Crystal record: SrNi3V4O12 (P-1)

The starting structure is that of SrFe4Cu3O12 (R-3), with Fe replaced by V, and Cu replaced by Ni.

VASP relaxed the atoms and the lattice in PBE+U, with PBE PAW potentials (O, V_pv, Ni_pv, Sr_sv), a 520 eV cutoff, Gaussian smearing of 0.05 eV, U = 3.25 eV on V d, U = 6.2 eV on Ni d and 4×4×4 k-points along the computed cell's own vectors. r2SCAN was run once at that geometry, with no U, from the same starting spins. The spins are collinear and spin–orbit coupling is left out, so no moment has an orbital part. An atom's moment is the part within a sphere round it, so the atoms' moments needn't add up to the cell's. In a test, such moments on V to Ni lay typically 0.2 to 0.4 μB from measured ordered moments. In a test, a search of spin orders like the one below ended with antiparallel spins for three in four known antiferromagnets, and with parallel ones for seven in eight ferromagnets.

Computing times, on virtual CPUs of a shared Intel Xeon server
Method | k-points | Work | Runs | Total CPU time
PBE+U (VASP) | 4×4×4 | 1 cell of 20 atoms, relaxed | 20 | 37 h
r2SCAN (VASP) | 4×4×4 | 1 cell of 20 atoms, fixed geometry | 1 | 9.1 h
A total includes any relaxation, mostly from another method's geometry, and further runs for band edges, spin states, other properties or references, whose cells and meshes can differ.

The relaxed crystal lies within 0.1 Å of the higher symmetry R-3. In a test of crystals so near a higher symmetry, about one in twenty had stopped over 1 meV per atom short of its minimum. The PBE+U formation energy is against the pure elements, each relaxed by the same method but with no U on V or Ni. It includes the fitted corrections of Wang et al. (2021) that the Materials Project uses: −0.687 eV for each O, −1.700 eV for each V and −2.541 eV for each Ni. In a test on known compounds, such values lay typically 0.05 eV per atom from measured enthalpies, and over 0.18 in one case of ten. It doesn't show whether the crystal is stable against other compounds.

The crystal is triclinic, P-1 (No. 2), with a = 6.463 Å, b = 6.465 Å, c = 6.472 Å, α = 109.6°, β = 109.3°, γ = 109.3°. These and the sites are of the conventional cell, and the computed one has 20 atoms.

Element | Site | Position | Spin moment in PBE+U (μB) | Spin moment in r2SCAN (μB)
O | 2i | 0.8184, 0.1127, 0.3127 | −0.01 | 0.00
O | 2i | 0.1843, 0.4892, 0.3060 | 0.03 | 0.06
O | 2i | 0.3111, 0.1994, 0.4934 | 0.04 | 0.05
O | 2i | 0.3028, 0.8162, 0.1217 | 0.02 | 0.03
O | 2i | 0.4928, 0.2945, 0.1793 | −0.04 | −0.04
O | 2i | 0.1186, 0.3055, 0.8196 | 0.00 | 0.00
V | 1b | 0, 0, 1/2 | 1.04 | 1.05
V | 1d | 1/2, 0, 0 | 0.97 | 0.86
V | 1h | 1/2, 1/2, 1/2 | −0.96 | −0.88
V | 1c | 0, 1/2, 0 | −0.99 | −0.92
Ni | 1f | 1/2, 0, 1/2 | 1.78 | 1.63
Ni | 1e | 1/2, 1/2, 0 | −1.77 | −1.62
Ni | 1g | 0, 1/2, 1/2 | 1.76 | 1.61
Sr | 1a | 0, 0, 0 | 0.00 | 0.00

Property | Method and value
Net spin moment of the 20-atom cell | PBE+U gives 2.00 μB, r2SCAN gives 2.01 μB
Formation energy | PBE+U gives −2.164 eV/atom
Volume | PBE+U gives 10.44 Å³ per atom

In PBE+U the state given has antiparallel spins that don't cancel, and a gap at the computed k-points. Its spins started with sizes of 3 μB on V and 1 μB on Ni. The crystal was first relaxed from a start with parallel spins, and two other patterns of signs were then tried at that geometry. The lower lay 52 meV per atom of Ni or V below the first state, so it was relaxed in its turn and is the one given. The first had parallel spins, with a net moment of 10.00 μB for this cell. An order that wasn't tried may lie lower. The relaxation kept the symmetry of the atoms and their starting spins. Any distortions of under 0.02 Å were then averaged out. The crystal started in the space group R-3 and ended in P-1. That change may belong to this one state at 0 K, and need not be seen in a sample.